Relaxed structures from a DFT study of C on Ga's site in GaP (F-43m)

They can include metastable forms, forms that only their symmetry keeps from distorting, and reference structures, such as a clean host or a free molecule. Many lattices were held, and may come from another functional.

A supercell with the defect (1 C, 31 Ga and 32 P atoms, charge +1), relaxed in r2SCAN:
64
Lattice="0 10.9335 0 -10.9335 0 0 0 0 10.9335" pbc="T T T"
Ga -5.467 0 0
C 0 0 0
Ga -2.675 2.675 0.041
Ga -5.467 5.467 0
Ga 0 5.467 0
Ga -8.259 8.258 0.041
P -9.78 1.154 1.154
P -1.154 9.779 1.154
P -4.11 1.368 1.369
P -6.872 4.061 1.355
P -1.369 4.11 1.369
P -9.565 6.823 1.369
P -4.062 6.872 1.355
P -6.824 9.565 1.369
Ga -2.675 0.041 2.675
Ga -5.479 2.736 2.737
Ga -0.041 2.675 2.675
Ga -8.197 5.454 2.737
Ga -2.737 5.479 2.737
Ga -5.455 8.197 2.737
Ga -10.893 8.258 2.675
Ga -8.259 10.893 2.675
P -6.872 1.355 4.062
P -1.369 1.368 4.11
P -9.579 4.061 4.062
P -4.101 4.101 4.101
P -6.833 6.832 4.101
P -1.355 6.872 4.062
P -9.565 9.565 4.11
P -4.062 9.578 4.062
Ga -5.467 0 5.467
Ga 0 0 5.467
Ga -8.197 2.736 5.455
Ga -2.737 2.736 5.479
Ga -5.467 5.467 5.467
Ga 0 5.467 5.467
Ga -8.197 8.197 5.479
Ga -2.737 8.197 5.455
P -9.565 1.368 6.824
P -6.833 4.101 6.833
P -4.101 6.832 6.833
P -1.369 9.565 6.824
P -4.062 1.355 6.872
P -1.355 4.061 6.872
P -9.579 6.872 6.872
P -6.872 9.578 6.872
Ga -5.455 2.736 8.197
Ga -8.197 5.479 8.197
Ga -2.737 5.454 8.197
Ga -5.479 8.197 8.197
Ga -8.259 0.04 8.259
Ga -10.893 2.675 8.259
Ga -0.041 8.258 8.259
Ga -2.675 10.893 8.259
P -6.824 1.368 9.565
P -9.565 4.11 9.565
P -4.062 4.061 9.579
P -1.369 6.823 9.565
P -6.872 6.872 9.579
P -4.11 9.565 9.565
P -1.154 1.154 9.78
P -9.78 9.779 9.78
Ga -8.259 2.675 10.893
Ga -2.675 8.258 10.893

A supercell with the defect (1 C, 107 Ga and 108 P atoms, charge +1), relaxed in r2SCAN:
216
Lattice="0 16.4002 0 -16.4002 0 0 0 0 16.4002" pbc="T T T"
Ga -10.926 0.001 0
Ga -5.476 0 0.001
C 0.001 0.002 -0.001
Ga -8.201 2.733 0.001
Ga -2.668 2.668 0.044
Ga -5.437 5.437 0.003
Ga 0 5.476 0
Ga -13.669 8.201 0.001
Ga -8.201 8.201 0
Ga -2.733 8.201 0.001
Ga -0.001 10.925 0.001
Ga -10.964 10.964 0.003
Ga -13.734 13.734 0.044
Ga -8.201 13.669 0.001
P -15.252 1.15 1.149
P -1.149 15.253 1.149
P -9.568 1.368 1.367
P -4.109 1.367 1.368
P -12.359 4.043 1.355
P -6.832 4.098 1.365
P -1.368 4.11 1.368
P -15.034 6.834 1.367
P -9.583 6.819 1.36
P -4.098 6.832 1.366
P -12.304 9.569 1.365
P -6.819 9.582 1.36
P -1.368 9.568 1.368
P -15.034 12.292 1.368
P -9.569 12.303 1.366
P -4.043 12.358 1.355
P -12.292 15.034 1.368
P -6.834 15.034 1.368
Ga -8.201 0.001 2.733
Ga -2.668 0.042 2.668
Ga -10.95 2.725 2.726
Ga -5.473 2.741 2.741
Ga -0.044 2.668 2.668
Ga -13.676 5.452 2.726
Ga -8.205 5.466 2.731
Ga -2.741 5.473 2.741
Ga -10.936 8.196 2.731
Ga -5.466 8.205 2.731
Ga -0.001 8.201 2.733
Ga -13.661 10.928 2.741
Ga -8.197 10.935 2.731
Ga -2.726 10.95 2.726
Ga -16.36 13.733 2.668
Ga -10.928 13.661 2.741
Ga -5.452 13.676 2.726
Ga -13.734 16.358 2.668
P -12.359 1.355 4.042
P -15.047 4.043 4.042
P -1.355 12.358 4.043
P -4.043 15.047 4.043
P -6.833 1.365 4.098
P -1.368 1.367 4.109
P -9.577 4.093 4.093
P -4.103 4.103 4.103
P -12.309 6.824 4.093
P -6.835 6.835 4.097
P -1.366 6.832 4.098
P -15.036 9.569 4.098
P -9.567 9.566 4.097
P -4.093 9.577 4.093
P -12.299 12.299 4.103
P -6.825 12.308 4.093
P -15.035 15.033 4.109
P -9.569 15.036 4.098
Ga -5.438 0.004 5.438
Ga -0.003 5.437 5.438
Ga -16.398 10.964 5.438
Ga -10.964 16.398 5.438
Ga -0.001 0 5.476
Ga -13.676 2.726 5.451
Ga -8.205 2.731 5.466
Ga -2.741 2.741 5.473
Ga -10.937 5.465 5.464
Ga -5.471 5.47 5.471
Ga -13.67 8.197 5.466
Ga -8.201 8.201 5.467
Ga -2.731 8.205 5.466
Ga -10.931 10.931 5.47
Ga -5.465 10.937 5.465
Ga -13.661 13.661 5.473
Ga -8.197 13.67 5.466
Ga -2.726 13.676 5.452
P -15.034 1.367 6.833
P -9.583 1.36 6.819
P -4.098 1.365 6.833
P -12.309 4.093 6.824
P -6.835 4.097 6.835
P -1.365 4.098 6.833
P -15.041 6.819 6.819
P -9.569 6.832 6.832
P -4.097 6.835 6.835
P -12.305 9.567 6.835
P -6.833 9.569 6.833
P -1.36 9.582 6.819
P -15.036 12.304 6.833
P -9.567 12.305 6.835
P -4.093 12.308 6.825
P -12.304 15.036 6.833
P -6.819 15.041 6.819
P -1.368 15.034 6.834
Ga -13.669 0.001 8.201
Ga -8.201 0.001 8.201
Ga -2.733 0.001 8.201
Ga -10.935 2.731 8.196
Ga -5.466 2.731 8.205
Ga -0.001 2.733 8.201
Ga -13.67 5.466 8.196
Ga -8.201 5.467 8.201
Ga -2.731 5.466 8.205
Ga -10.935 8.201 8.201
Ga -5.467 8.201 8.201
Ga 0 8.201 8.201
Ga -13.671 10.936 8.205
Ga -8.201 10.935 8.201
Ga -2.731 10.935 8.197
Ga -10.936 13.671 8.205
Ga -5.466 13.67 8.197
Ga -0.001 13.669 8.201
P -12.303 1.366 9.569
P -6.819 1.36 9.583
P -1.367 1.368 9.568
P -15.036 4.098 9.569
P -9.566 4.097 9.566
P -4.093 4.093 9.577
P -12.304 6.836 9.566
P -6.832 6.832 9.569
P -1.36 6.819 9.583
P -15.041 9.583 9.583
P -9.569 9.57 9.569
P -4.097 9.566 9.567
P -12.309 12.309 9.577
P -6.835 12.305 9.567
P -1.366 12.303 9.569
P -15.034 15.035 9.568
P -9.583 15.041 9.583
P -4.098 15.036 9.569
Ga 0 0.001 10.926
Ga -13.66 2.741 10.928
Ga -8.196 2.731 10.935
Ga -2.726 2.726 10.95
Ga -10.931 5.471 10.931
Ga -5.464 5.465 10.937
Ga -13.67 8.206 10.935
Ga -8.201 8.201 10.935
Ga -2.731 8.196 10.936
Ga -10.937 10.937 10.937
Ga -5.47 10.931 10.931
Ga -13.676 13.676 10.95
Ga -8.205 13.671 10.936
Ga -2.741 13.661 10.928
Ga -10.964 0.004 10.964
Ga -16.398 5.438 10.964
Ga -0.003 10.964 10.964
Ga -5.437 16.398 10.964
P -15.033 1.368 12.292
P -9.569 1.366 12.303
P -12.298 4.104 12.298
P -6.824 4.093 12.309
P -15.036 6.833 12.303
P -9.566 6.836 12.304
P -4.093 6.824 12.309
P -12.309 9.578 12.309
P -6.835 9.567 12.305
P -1.365 9.569 12.304
P -9.577 12.309 12.309
P -4.103 12.299 12.299
P -6.832 15.036 12.304
P -1.368 15.034 12.292
P -4.042 1.355 12.359
P -1.355 4.043 12.359
P -15.047 12.359 12.359
P -12.359 15.047 12.359
Ga -13.732 0.043 13.732
Ga -8.201 0.001 13.669
Ga -16.359 2.669 13.733
Ga -10.928 2.741 13.66
Ga -5.451 2.726 13.676
Ga -13.66 5.474 13.66
Ga -8.196 5.466 13.67
Ga -2.726 5.452 13.676
Ga -10.935 8.206 13.67
Ga -5.466 8.197 13.67
Ga 0 8.201 13.669
Ga -8.205 10.936 13.671
Ga -2.741 10.928 13.661
Ga -13.676 10.951 13.676
Ga -10.95 13.676 13.676
Ga -5.473 13.661 13.661
Ga -0.044 13.734 13.734
Ga -2.668 16.358 13.734
P -12.292 1.368 15.033
P -6.833 1.367 15.034
P -4.042 4.043 15.047
P -15.033 4.109 15.033
P -9.569 4.098 15.036
P -12.303 6.833 15.036
P -6.819 6.819 15.041
P -1.367 6.834 15.034
P -15.034 9.568 15.034
P -9.583 9.583 15.041
P -4.098 9.569 15.036
P -6.833 12.304 15.036
P -1.368 12.292 15.035
P -12.359 12.359 15.047
P -9.568 15.035 15.034
P -4.109 15.033 15.035
P -1.149 1.15 15.252
P -15.252 15.252 15.252
Ga -13.733 2.669 16.359
Ga -10.964 5.438 16.398
Ga -5.438 10.964 16.398
Ga -2.668 13.733 16.36

A supercell with the defect (1 C, 31 Ga and 32 P atoms, charge +1), relaxed in HSE06 with r2SCAN's correction to the forces for the k-mesh:
64
Lattice="0 10.9251 0 -10.9251 0 0 0 0 10.9251" pbc="T T T"
Ga -5.465 0.002 0.003
C -0.002 0.002 0.002
Ga -2.674 2.673 0.044
Ga -5.465 5.465 0.003
Ga -0.003 5.465 0.003
Ga -8.257 8.256 0.044
P -9.78 1.15 1.149
P -1.149 9.781 1.149
P -4.108 1.37 1.369
P -6.87 4.06 1.354
P -1.369 4.11 1.369
P -9.56 6.822 1.369
P -4.059 6.871 1.354
P -6.82 9.561 1.369
Ga -2.674 0.043 2.674
Ga -5.478 2.736 2.737
Ga -0.044 2.673 2.674
Ga -8.193 5.452 2.737
Ga -2.737 5.478 2.737
Ga -5.452 8.193 2.737
Ga -10.887 8.256 2.674
Ga -8.257 10.886 2.674
P -6.87 1.355 4.059
P -1.369 1.37 4.108
P -9.574 4.06 4.059
P -4.099 4.101 4.1
P -6.829 6.83 4.1
P -1.354 6.871 4.059
P -9.56 9.561 4.108
P -4.059 9.576 4.059
Ga -5.465 0.002 5.465
Ga -0.003 0.002 5.465
Ga -8.194 2.736 5.453
Ga -2.737 2.736 5.479
Ga -5.465 5.465 5.465
Ga -0.003 5.465 5.465
Ga -8.193 8.193 5.479
Ga -2.737 8.193 5.452
P -9.56 1.37 6.821
P -6.829 4.101 6.829
P -4.1 6.83 6.829
P -1.369 9.561 6.82
P -4.059 1.355 6.87
P -1.354 4.06 6.87
P -9.575 6.871 6.87
P -6.87 9.576 6.87
Ga -5.453 2.736 8.194
Ga -8.194 5.478 8.194
Ga -2.737 5.452 8.194
Ga -5.479 8.193 8.194
Ga -8.257 0.043 8.257
Ga -10.887 2.673 8.257
Ga -0.044 8.256 8.257
Ga -2.674 10.886 8.257
P -6.821 1.37 9.56
P -9.56 4.109 9.56
P -4.059 4.06 9.575
P -1.369 6.822 9.56
P -6.87 6.871 9.575
P -4.108 9.561 9.56
P -1.149 1.15 9.78
P -9.78 9.781 9.78
Ga -8.257 2.673 10.887
Ga -2.674 8.256 10.887

A supercell with the defect (1 C, 31 Ga and 32 P atoms, charge +1), relaxed in PBEsol with r2SCAN's correction to the forces for the k-mesh:
64
Lattice="0 10.9486 0 -10.9486 0 0 0 0 10.9486" pbc="T T T"
Ga -5.477 0.002 0.003
C -0.001 0.004 0.001
Ga -2.676 2.675 0.043
Ga -5.478 5.476 0.003
Ga -0.003 5.476 0.003
Ga -8.279 8.278 0.043
P -9.805 1.149 1.148
P -1.146 9.808 1.146
P -4.118 1.373 1.372
P -6.886 4.068 1.357
P -1.372 4.12 1.372
P -9.58 6.835 1.372
P -4.066 6.888 1.355
P -6.833 9.582 1.372
Ga -2.675 0.041 2.675
Ga -5.491 2.742 2.744
Ga -0.043 2.675 2.676
Ga -8.211 5.463 2.745
Ga -2.744 5.49 2.744
Ga -5.464 8.21 2.744
Ga -10.912 8.278 2.675
Ga -8.279 10.911 2.676
P -6.886 1.357 4.066
P -1.372 1.373 4.118
P -9.596 4.067 4.067
P -4.108 4.11 4.108
P -6.844 6.845 4.108
P -1.355 6.888 4.066
P -9.58 9.582 4.118
P -4.066 9.598 4.066
Ga -5.478 0.002 5.478
Ga -0.003 0.002 5.478
Ga -8.211 2.743 5.464
Ga -2.744 2.742 5.491
Ga -5.477 5.477 5.477
Ga -0.003 5.476 5.478
Ga -8.211 8.209 5.491
Ga -2.744 8.21 5.464
P -9.58 1.374 6.834
P -6.843 4.11 6.843
P -4.108 6.845 6.844
P -1.372 9.582 6.833
P -4.066 1.357 6.886
P -1.357 4.068 6.886
P -9.596 6.887 6.886
P -6.886 9.597 6.886
Ga -5.464 2.743 8.211
Ga -8.211 5.49 8.211
Ga -2.745 5.463 8.212
Ga -5.491 8.209 8.212
Ga -8.279 0.04 8.279
Ga -10.914 2.675 8.278
Ga -0.042 8.278 8.279
Ga -2.676 10.911 8.279
P -6.834 1.374 9.58
P -9.58 4.119 9.58
P -4.066 4.067 9.596
P -1.372 6.835 9.58
P -6.886 6.887 9.596
P -4.118 9.582 9.58
P -1.148 1.149 9.805
P -9.805 9.805 9.805
Ga -8.278 2.675 10.914
Ga -2.675 8.278 10.912
